Relaxed structures: NpRh3

In NpRh3, a fraction x of the Np atoms was replaced by Ta. Every composition used one cell of 12 atoms with 3 of these sites, and the atoms and the lattice relaxed.

NpRh3 (R-3m), spin-polarized, relaxed in PBEsol (our DFT code):
{"group": "R-3m", "cell": {"a": 5.601, "c": 6.849}, "sites": [["Np", "3a", 0, 0, 0], ["Rh", "9e", 0, 0.5, 0]]}

NpRh3 (R-3m), spin-polarized, relaxed in LDA (our DFT code):
{"group": "R-3m", "cell": {"a": 5.559, "c": 6.798}, "sites": [["Np", "3a", 0, 0, 0], ["Rh", "9e", 0, 0.5, 0]]}

NpRh3 (started in R-3m), spin-polarized, relaxed in r2SCAN (our DFT code) (doubtful):
{"group": "Pm-3m", "cell": {"a": 4.015}, "sites": [["Np", "1a", 0, 0, 0], ["Rh", "3c", 0, 0.5, 0.5]]}

NpRh3 (R-3m), spin-polarized, relaxed in HSE06 (our DFT code) (doubtful):
{"group": "R-3m", "cell": {"a": 5.691, "c": 6.981}, "sites": [["Np", "3a", 0, 0, 0], ["Rh", "9e", 0, 0.5, 0]]}

NpRh3 (started in R-3m), spin-polarized, relaxed in HISS (our DFT code) (doubtful):
{"group": "Pm-3m", "cell": {"a": 4.025}, "sites": [["Np", "1a", 0, 0, 0], ["Rh", "3c", 0, 0.5, 0.5]]}

Np2TaRh9 (P-3m1), spin-polarized, relaxed in LDA (our DFT code):
{"group": "P-3m1", "cell": {"a": 5.497, "c": 6.754}, "sites": [["Np", "2d", "1/3", "2/3", 0.6704], ["Rh", "3e", 0, 0.5, 0], ["Rh", "6i", 0.1659, 0.3317, 0.3303], ["Ta", "1a", 0, 0, 0]]}

Np2TaRh9 (P-3m1), spin-polarized, relaxed in r2SCAN (our DFT code) (doubtful):
{"group": "P-3m1", "cell": {"a": 5.6, "c": 6.896}, "sites": [["Np", "2d", "1/3", "2/3", 0.6675], ["Rh", "3e", 0, 0.5, 0], ["Rh", "6i", 0.1637, 0.3273, 0.3249], ["Ta", "1a", 0, 0, 0]]}

Np2TaRh9 (P-3m1), spin-polarized, relaxed in HSE06 (our DFT code) (doubtful):
{"group": "P-3m1", "cell": {"a": 5.604, "c": 6.869}, "sites": [["Np", "2d", "1/3", "2/3", 0.6664], ["Rh", "3e", 0, 0.5, 0], ["Rh", "6i", 0.1629, 0.3259, 0.3234], ["Ta", "1a", 0, 0, 0]]}

TaRh3 (R-3m), relaxed in PBEsol (our DFT code):
{"group": "R-3m", "cell": {"a": 5.439, "c": 6.663}, "sites": [["Rh", "9e", 0, 0.5, 0], ["Ta", "3a", 0, 0, 0]]}

TaRh3 (started in R-3m), relaxed in SOGGA (VASP):
{"group": "Pm-3m", "cell": {"a": 3.835}, "sites": [["Rh", "3c", 0, 0.5, 0.5], ["Ta", "1a", 0, 0, 0]]}

TaRh3 (R-3m), relaxed in LDA (our DFT code):
{"group": "R-3m", "cell": {"a": 5.402, "c": 6.617}, "sites": [["Rh", "9e", 0, 0.5, 0], ["Ta", "3a", 0, 0, 0]]}

TaRh3 (started in R-3m), relaxed in HSE06 (our DFT code):
{"group": "Pm-3m", "cell": {"a": 3.848}, "sites": [["Rh", "3c", 0, 0.5, 0.5], ["Ta", "1a", 0, 0, 0]]}

TaRh3 (started in R-3m), relaxed in HISS (our DFT code):
{"group": "Pm-3m", "cell": {"a": 3.837}, "sites": [["Rh", "3c", 0, 0.5, 0.5], ["Ta", "1a", 0, 0, 0]]}
